Relaxed structures: MgCd7Te8

One point defect at a time was put into MgCd7Te8: Te vacancy (site 1 of 4); Te vacancy (site 3 of 4); Te vacancy (site 4 of 4). The perfect cell has 32 atoms. Its lattice was held, and the atoms relaxed.

MgCd7Te8 (Fmm2), relaxed in HSE06:
{"group": "Fmm2", "cell": {"a": 9.264, "b": 18.526, "c": 13.101}, "sites": [["Cd", "4a", 0, 0, 0.1253], ["Cd", "8c", 0, 0.2492, 0.6247], ["Cd", "16e", 0.2496, 0.1246, 0.3749], ["Mg", "4a", 0, 0, 0.6252], ["Te", "8b", 0.25, 0.25, 0.2504], ["Te", "8c", 0, 0.1231, 0.5012], ["Te", "8c", 0, 0.1253, 0.0003], ["Te", "8d", 0.2473, 0, 0.7484]]}

MgCd7Te8 (Fmm2), relaxed in PBEsol:
{"group": "Fmm2", "cell": {"a": 9.168, "b": 18.334, "c": 12.966}, "sites": [["Cd", "4a", 0, 0, 0.125], ["Cd", "8c", 0, 0.2497, 0.6246], ["Cd", "16e", 0.2493, 0.1248, 0.3749], ["Mg", "4a", 0, 0, 0.6255], ["Te", "8b", 0.25, 0.25, 0.2502], ["Te", "8c", 0, 0.1239, 0.501], ["Te", "8c", 0, 0.1251, 0.9999], ["Te", "8d", 0.2487, 0, 0.7491]]}

MgCd7Te8 (Fmm2), relaxed in r2SCAN+rVV10:
{"group": "Fmm2", "cell": {"a": 9.203, "b": 18.404, "c": 13.015}, "sites": [["Cd", "4a", 0, 0, 0.1252], ["Cd", "8c", 0, 0.2494, 0.6245], ["Cd", "16e", 0.2492, 0.1247, 0.3749], ["Mg", "4a", 0, 0, 0.6255], ["Te", "8b", 0.25, 0.25, 0.2503], ["Te", "8c", 0, 0.1231, 0.5014], ["Te", "8c", 0, 0.1253, 0], ["Te", "8d", 0.2475, 0, 0.7485]]}

A neutral Te vacancy (site 1 of 4) in MgCd7Te8 (Fmm2), 32-atom cell, relaxed in HSE06:
31
Lattice="-9.2643 0 0 0 -9.2632 -6.5505 0 -9.2632 6.5505" pbc="T T T"
Te -6.876 -13.875 -3.272
Te -2.389 -13.875 -3.272
Te -6.916 -4.699 -3.286
Te -2.348 -4.699 -3.286
Te -6.912 -9.281 -3.246
Te -2.353 -9.281 -3.246
Cd 0 -13.991 -1.769
Mg 0 -9.186 -1.74
Cd 0 -4.703 -1.639
Cd -4.632 -13.011 -1.51
Cd -4.632 -10.145 -1.543
Cd -4.632 -4.697 -1.529
Te -4.632 -15.957 -0.182
Te -4.632 -7.219 -0.163
Te 0 -11.557 -0.115
Te 0 -2.325 -0.084
Te 0 -16.196 0.032
Te 0 -6.988 0.013
Te -4.632 -2.28 -0.014
Cd -6.83 -16.297 1.558
Cd -2.435 -16.297 1.558
Cd -6.844 -6.876 1.557
Cd -2.42 -6.876 1.557
Cd -6.994 -2.308 1.631
Cd -2.27 -2.308 1.631
Cd -7.344 -11.57 1.93
Cd -1.92 -11.57 1.93
Te -6.899 -9.194 3.292
Te -2.366 -9.194 3.292
Cd 0 -9.207 4.922
Mg -4.632 -9.18 4.994

A neutral Te vacancy (site 1 of 4) in MgCd7Te8 (Fmm2), 32-atom cell, relaxed in PBEsol:
31
Lattice="-9.1685 0 0 0 -9.167 -6.4829 0 -9.167 6.4829" pbc="T T T"
Cd -6.92 -11.46 -4.857
Cd -2.248 -11.46 -4.857
Te -6.844 -4.657 -3.258
Te -2.325 -4.657 -3.258
Te -6.78 -13.732 -3.213
Te -2.389 -13.732 -3.213
Te -6.803 -9.182 -3.21
Te -2.366 -9.182 -3.21
Cd 0 -13.864 -1.754
Mg 0 -9.07 -1.736
Cd 0 -4.637 -1.631
Cd -4.584 -10.032 -1.48
Cd -4.584 -4.661 -1.522
Cd -4.584 -12.858 -1.442
Te -4.584 -15.737 -0.203
Te -4.584 -7.174 -0.18
Te 0 -11.451 -0.146
Te 0 -2.299 -0.071
Te 0 -16.045 0.039
Te 0 -6.888 0.031
Te -4.584 -2.28 -0.003
Cd -6.748 -16.127 1.535
Cd -2.42 -16.127 1.535
Cd -6.764 -6.796 1.544
Cd -2.404 -6.796 1.544
Cd -7.263 -11.456 1.881
Cd -1.906 -11.456 1.881
Te -6.834 -9.097 3.243
Te -2.335 -9.097 3.243
Mg -4.584 -9.082 4.948
Cd 0 -9.124 4.858

A neutral Te vacancy (site 1 of 4) in MgCd7Te8 (Fmm2), 32-atom cell, relaxed in r2SCAN:
31
Lattice="-9.2582 0 0 0 -9.2572 -6.5462 0 -9.2572 6.5462" pbc="T T T"
Cd -6.99 -11.564 -4.91
Cd -2.269 -11.564 -4.91
Te -6.858 -13.864 -3.259
Te -2.401 -13.864 -3.259
Te -6.908 -4.695 -3.292
Te -2.351 -4.695 -3.292
Te -6.896 -9.276 -3.233
Te -2.362 -9.276 -3.233
Cd 0 -13.997 -1.775
Mg 0 -9.174 -1.739
Cd 0 -4.694 -1.648
Cd -4.629 -12.991 -1.465
Cd -4.629 -10.151 -1.507
Cd -4.629 -4.693 -1.526
Te -4.629 -15.938 -0.192
Te -4.629 -7.224 -0.172
Te 0 -11.555 -0.134
Te 0 -2.324 -0.082
Te 0 -16.195 0.038
Te 0 -6.974 0.016
Te -4.629 -2.276 -0.013
Cd -6.817 -16.294 1.558
Cd -2.442 -16.294 1.558
Cd -6.834 -6.861 1.554
Cd -2.424 -6.861 1.554
Cd -7.337 -11.563 1.911
Cd -1.921 -11.563 1.911
Te -6.894 -9.187 3.279
Te -2.364 -9.187 3.279
Cd 0 -9.205 4.911
Mg -4.629 -9.173 4.981

A neutral Te vacancy (site 1 of 4) in MgCd7Te8 (Fmm2), 32-atom cell, relaxed in r2SCAN+rVV10:
31
Lattice="-9.2033 0 0 0 -9.2022 -6.5073 0 -9.2022 6.5073" pbc="T T T"
Cd -6.773 -7.007 -4.953
Cd -2.431 -7.007 -4.953
Cd -6.944 -11.498 -4.869
Cd -2.259 -11.498 -4.869
Te -6.863 -4.661 -3.292
Te -2.341 -4.661 -3.292
Te -6.791 -13.779 -3.213
Te -2.413 -13.779 -3.213
Te -6.83 -9.225 -3.191
Te -2.373 -9.225 -3.191
Cd 0 -13.929 -1.775
Mg 0 -9.106 -1.734
Cd 0 -4.652 -1.656
Cd -4.602 -4.664 -1.531
Cd -4.602 -12.92 -1.366
Cd -4.602 -10.078 -1.415
Te -4.602 -15.834 -0.198
Te 0 -11.489 -0.165
Te -4.602 -7.186 -0.177
Te 0 -2.311 -0.072
Te 0 -16.115 0.041
Te 0 -6.913 0.021
Te -4.602 -2.264 -0.013
Cd -6.79 -6.806 1.552
Cd -2.413 -6.806 1.552
Cd -7.247 -11.495 1.83
Cd -1.957 -11.495 1.83
Te -6.851 -9.14 3.239
Te -2.352 -9.14 3.239
Cd 0 -9.164 4.864
Mg -4.602 -9.119 4.939

A neutral Te vacancy (site 3 of 4) in MgCd7Te8 (Fmm2), 32-atom cell, relaxed in HSE06:
{"group": "C2", "cell": {"a": 18.526, "b": 13.101, "c": 9.264, "beta": 90.0}, "sites": [["Cd", "4c", 0.0007, 0.8753, 0.2443], ["Cd", "4c", 0.001, 0.3531, 0.793], ["Cd", "4c", 0.0774, 0.6162, 0.4992], ["Cd", "4c", 0.1284, 0.1248, 0.0002], ["Cd", "4c", 0.1302, 0.1168, 0.4997], ["Cd", "4c", 0.1308, 0.635, 0.001], ["Cd", "4c", 0.2461, 0.8814, 0.7377], ["Mg", "4c", 0.247, 0.8805, 0.2598], ["Te", "2a", 0, 0.0067, 0], ["Te", "2a", 0, 0.5089, 0], ["Te", "2b", 0, 0.0001, 0.5], ["Te", "4c", 0.1238, 0.7497, 0.7427], ["Te", "4c", 0.1258, 0.7509, 0.258], ["Te", "4c", 0.1281, 0.2508, 0.2532], ["Te", "4c", 0.1302, 0.251, 0.7468], ["Te", "4c", 0.2347, 0.5102, 0.5034], ["Te", "4c", 0.2494, 0.4963, 0.998]]}

A neutral Te vacancy (site 3 of 4) in MgCd7Te8 (Fmm2), 32-atom cell, relaxed in PBEsol:
{"group": "C2", "cell": {"a": 18.334, "b": 12.966, "c": 9.168, "beta": 90.0}, "sites": [["Cd", "4c", 0.0002, 0.8743, 0.2441], ["Cd", "4c", 0.0004, 0.3553, 0.7928], ["Cd", "4c", 0.0771, 0.6122, 0.4988], ["Cd", "4c", 0.1278, 0.1257, 0.9999], ["Cd", "4c", 0.1298, 0.1172, 0.5], ["Cd", "4c", 0.1313, 0.6354, 0.0005], ["Cd", "4c", 0.2458, 0.8815, 0.7364], ["Mg", "4c", 0.2462, 0.8811, 0.2611], ["Te", "2a", 0, 0.006, 0], ["Te", "2a", 0, 0.5117, 0], ["Te", "2b", 0, 0.9991, 0.5], ["Te", "4c", 0.1241, 0.7481, 0.7397], ["Te", "4c", 0.1249, 0.7489, 0.2602], ["Te", "4c", 0.1286, 0.2511, 0.2535], ["Te", "4c", 0.1297, 0.2515, 0.7464], ["Te", "4c", 0.2332, 0.5131, 0.5021], ["Te", "4c", 0.2499, 0.9964, 0.0004]]}

A neutral Te vacancy (site 3 of 4) in MgCd7Te8 (Fmm2), 32-atom cell, relaxed in r2SCAN:
{"group": "C2", "cell": {"a": 18.514, "b": 13.092, "c": 9.258, "beta": 90.0}, "sites": [["Cd", "4c", 0.0006, 0.8748, 0.244], ["Cd", "4c", 0.0009, 0.3542, 0.7935], ["Cd", "4c", 0.0767, 0.6135, 0.4991], ["Cd", "4c", 0.1283, 0.1254, 0.0003], ["Cd", "4c", 0.1301, 0.1167, 0.4997], ["Cd", "4c", 0.1313, 0.6356, 0.0013], ["Cd", "4c", 0.2456, 0.8816, 0.737], ["Mg", "4c", 0.2469, 0.8805, 0.26], ["Te", "2a", 0, 0.0067, 0], ["Te", "2a", 0, 0.5106, 0], ["Te", "2b", 0, 0.9998, 0.5], ["Te", "4c", 0.1237, 0.7489, 0.7415], ["Te", "4c", 0.1258, 0.7504, 0.2595], ["Te", "4c", 0.1282, 0.2514, 0.2535], ["Te", "4c", 0.1301, 0.2515, 0.7465], ["Te", "4c", 0.2342, 0.5109, 0.5036], ["Te", "4c", 0.2498, 0.4961, 0.9982]]}

A neutral Te vacancy (site 3 of 4) in MgCd7Te8 (Fmm2), 32-atom cell, relaxed in r2SCAN+rVV10:
{"group": "C2", "cell": {"a": 18.404, "b": 13.015, "c": 9.203, "beta": 90.0}, "sites": [["Cd", "4c", 0.0006, 0.8738, 0.2444], ["Cd", "4c", 0.0008, 0.3594, 0.7883], ["Cd", "4c", 0.0772, 0.6068, 0.4991], ["Cd", "4c", 0.1275, 0.1267, 0.0002], ["Cd", "4c", 0.13, 0.1179, 0.4998], ["Cd", "4c", 0.132, 0.6363, 0.0015], ["Cd", "4c", 0.2448, 0.8811, 0.7364], ["Mg", "4c", 0.2462, 0.8801, 0.2602], ["Te", "2a", 0, 0.0059, 0], ["Te", "2a", 0, 0.513, 0], ["Te", "2b", 0, 0.9998, 0.5], ["Te", "4c", 0.1235, 0.7469, 0.7389], ["Te", "4c", 0.1255, 0.7484, 0.2625], ["Te", "4c", 0.1279, 0.2528, 0.2539], ["Te", "4c", 0.1296, 0.2529, 0.7461], ["Te", "4c", 0.2339, 0.5114, 0.5036], ["Te", "4c", 0.2494, 0.996, 0.0014]]}

A neutral Te vacancy (site 4 of 4) in MgCd7Te8 (Fmm2), 32-atom cell, relaxed in HSE06:
31
Lattice="-9.2643 0 0 0 -9.2632 -6.5505 0 -9.2632 6.5505" pbc="T T T"
Te -7.008 -9.263 -3.261
Te -2.334 -9.263 -3.284
Te -2.318 -13.833 -3.244
Te -2.318 -4.693 -3.244
Cd -9.24 -13.915 -1.555
Cd -4.698 -13.799 -1.64
Cd -4.664 -9.263 -1.611
Mg -0.062 -9.263 -1.645
Cd -4.698 -4.727 -1.64
Cd -9.24 -4.611 -1.555
Te -9.188 -16.398 -0.206
Te -9.188 -2.128 -0.206
Te -4.613 -16.164 0.01
Te -0.103 -11.528 0.027
Te -0.103 -6.998 0.027
Te -4.613 -2.362 0.01
Te -4.845 -11.518 0.129
Te -4.845 -7.008 0.129
Cd -7.024 -16.187 1.614
Cd -2.188 -16.22 1.57
Cd -7.024 -2.339 1.614
Cd -2.188 -2.306 1.57
Cd -2.454 -11.615 1.663
Cd -2.454 -6.911 1.663
Cd -7.197 -11.191 1.88
Cd -7.197 -7.335 1.88
Te -6.994 -13.789 3.236
Te -6.994 -4.737 3.236
Te -2.197 -9.263 3.263
Cd -8.584 -9.263 4.065
Mg -3.986 -9.263 5.322

A neutral Te vacancy (site 4 of 4) in MgCd7Te8 (Fmm2), 32-atom cell, relaxed in PBEsol:
31
Lattice="-9.1685 0 0 0 -9.167 -6.4829 0 -9.167 6.4829" pbc="T T T"
Te -2.321 -9.167 -3.271
Te -2.284 -13.674 -3.202
Te -6.914 -9.167 -3.239
Te -2.284 -4.66 -3.202
Cd -9.108 -13.761 -1.555
Cd -4.672 -13.618 -1.641
Cd -4.601 -9.167 -1.581
Mg -0.061 -9.167 -1.626
Cd -4.672 -4.716 -1.641
Cd -9.108 -4.573 -1.555
Te -9.081 -16.239 -0.224
Te -9.081 -2.094 -0.224
Te -4.569 -15.96 -0.002
Te -0.083 -11.423 0.048
Te -0.083 -6.911 0.048
Te -4.569 -2.374 -0.002
Te -4.831 -11.388 0.151
Te -4.831 -6.946 0.151
Cd -2.174 -16.052 1.536
Cd -2.174 -2.282 1.536
Cd -6.94 -16 1.602
Cd -2.437 -11.52 1.629
Cd -2.437 -6.814 1.629
Cd -6.94 -2.334 1.602
Cd -7.145 -10.889 1.929
Cd -7.145 -7.444 1.929
Te -6.917 -13.588 3.157
Te -2.149 -9.167 3.195
Te -6.917 -4.746 3.157
Cd -8.545 -9.167 4.104
Mg -3.926 -9.167 5.273

A neutral Te vacancy (site 4 of 4) in MgCd7Te8 (Fmm2), 32-atom cell, relaxed in r2SCAN:
31
Lattice="-9.2582 0 0 0 -9.2572 -6.5462 0 -9.2572 6.5462" pbc="T T T"
Te -6.997 -9.257 -3.26
Te -2.332 -9.257 -3.289
Te -2.312 -13.816 -3.238
Te -2.312 -4.699 -3.238
Cd -9.21 -13.895 -1.562
Cd -4.709 -13.769 -1.647
Cd -4.65 -9.257 -1.601
Mg -0.062 -9.257 -1.644
Cd -4.709 -4.745 -1.647
Cd -9.21 -4.619 -1.562
Te -9.173 -16.389 -0.218
Te -9.173 -2.125 -0.218
Te -4.609 -16.147 -0.005
Te -0.09 -11.52 0.035
Te -0.09 -6.995 0.035
Te -4.609 -2.367 -0.005
Te -4.866 -11.505 0.144
Te -4.866 -7.009 0.144
Cd -7.01 -16.169 1.614
Cd -2.188 -16.209 1.56
Cd -2.458 -11.623 1.648
Cd -2.458 -6.892 1.648
Cd -7.01 -2.345 1.614
Cd -2.188 -2.306 1.56
Cd -7.212 -11.066 1.932
Cd -7.212 -7.448 1.932
Te -6.986 -13.749 3.206
Te -2.194 -9.257 3.244
Te -6.986 -4.765 3.206
Cd -8.608 -9.257 4.102
Mg -3.969 -9.257 5.32

A neutral Te vacancy (site 4 of 4) in MgCd7Te8 (Fmm2), 32-atom cell, relaxed in r2SCAN+rVV10:
31
Lattice="-9.2033 0 0 0 -9.2022 -6.5073 0 -9.2022 6.5073" pbc="T T T"
Te -2.318 -9.202 -3.278
Te -2.294 -13.724 -3.213
Te -6.95 -9.202 -3.242
Te -2.294 -4.68 -3.213
Cd -9.133 -13.797 -1.562
Cd -4.698 -13.668 -1.649
Cd -4.612 -9.202 -1.588
Mg -0.062 -9.202 -1.632
Cd -4.698 -4.736 -1.649
Cd -9.133 -4.607 -1.562
Te -9.116 -16.288 -0.222
Te -9.116 -2.116 -0.222
Te -4.592 -16.041 -0.02
Te -0.066 -11.451 0.049
Te -0.066 -6.954 0.049
Te -4.592 -2.363 -0.02
Te -4.85 -11.432 0.154
Te -4.85 -6.972 0.154
Cd -2.186 -16.113 1.54
Cd -2.186 -2.292 1.54
Cd -6.963 -16.061 1.613
Cd -2.438 -11.568 1.627
Cd -2.438 -6.836 1.627
Cd -6.963 -2.344 1.613
Cd -7.161 -10.886 1.957
Cd -7.161 -7.518 1.957
Te -6.943 -13.628 3.157
Te -2.177 -9.202 3.211
Te -6.943 -4.777 3.157
Cd -8.595 -9.202 4.157
Mg -3.976 -9.202 5.261
